Relaxed structures: AuAlO2

In AuAlO2, every Au atom was replaced by Cu or Ag. Each began in the structure of AuAlO2, and the atoms and the lattice relaxed within its symmetry.

AuAlO2 (R-3m), unstable to distortion according to a learned potential, relaxed in PBEsol (VASP):
{"group": "R-3m", "cell": {"a": 2.834, "c": 18.641}, "sites": [["Al", "3b", 0, 0, 0.5], ["Au", "3a", 0, 0, 0], ["O", "6c", 0, 0, 0.2188]]}

AgAlO2 (R-3m), unstable to distortion according to a learned potential, relaxed in PBEsol (VASP):
{"group": "R-3m", "cell": {"a": 2.859, "c": 17.59}, "sites": [["Ag", "3a", 0, 0, 0], ["Al", "3b", 0, 0, 0.5], ["O", "6c", 0, 0, 0.2224]]}
